Relaxed structures: WMoGeSi3

In WMoGeSi3, one Ge atom in 6 was replaced by Al or Cu. All runs used one cell of 36 atoms, in which the atoms and the lattice relaxed.

Al substituting for Ge in WMoGeSi3 (Amm2), 1 in 6, relaxed in PBE:
{"group": "Imm2", "cell": {"a": 9.19, "b": 13.779, "c": 7.985}, "sites": [["Al", "2b", 0, 0.5, 0.5823], ["Ge", "2a", 0, 0, 0.0822], ["Ge", "4d", 0, 0.1668, 0.5828], ["Ge", "4d", 0, 0.3335, 0.0831], ["Mo", "2a", 0, 0, 0.75], ["Mo", "2b", 0, 0.5, 0.2476], ["Mo", "4d", 0, 0.1672, 0.2495], ["Mo", "4d", 0, 0.3322, 0.7511], ["Si", "2a", 0, 0, 0.4148], ["Si", "2b", 0, 0.5, 0.9084], ["Si", "4c", 0.2466, 0.5, 0.4133], ["Si", "4c", 0.25, 0, 0.586], ["Si", "4d", 0, 0.1671, 0.9151], ["Si", "4d", 0, 0.3356, 0.4161], ["Si", "8e", 0.2485, 0.3343, 0.5861], ["Si", "8e", 0.2499, 0.1669, 0.4128], ["W", "4c", 0.2476, 0, 0.2554], ["W", "8e", 0.2497, 0.1669, 0.7537]]}

Cu substituting for Ge in WMoGeSi3 (Amm2), 1 in 6, relaxed in PBE:
{"group": "Imm2", "cell": {"a": 9.163, "b": 13.745, "c": 8.01}, "sites": [["Cu", "2b", 0, 0.5, 0.5782], ["Ge", "2a", 0, 0, 0.0807], ["Ge", "4d", 0, 0.1673, 0.5819], ["Ge", "4d", 0, 0.3335, 0.0826], ["Mo", "2a", 0, 0, 0.7493], ["Mo", "2b", 0, 0.5, 0.2406], ["Mo", "4d", 0, 0.1671, 0.2496], ["Mo", "4d", 0, 0.3302, 0.7519], ["Si", "2a", 0, 0, 0.4155], ["Si", "2b", 0, 0.5, 0.8989], ["Si", "4c", 0.237, 0.5, 0.4179], ["Si", "4c", 0.2494, 0, 0.5862], ["Si", "4d", 0, 0.1662, 0.9154], ["Si", "4d", 0, 0.3421, 0.4205], ["Si", "8e", 0.2478, 0.335, 0.5866], ["Si", "8e", 0.2498, 0.1669, 0.4125], ["W", "4c", 0.2457, 0, 0.2556], ["W", "8e", 0.2498, 0.1668, 0.7542]]}
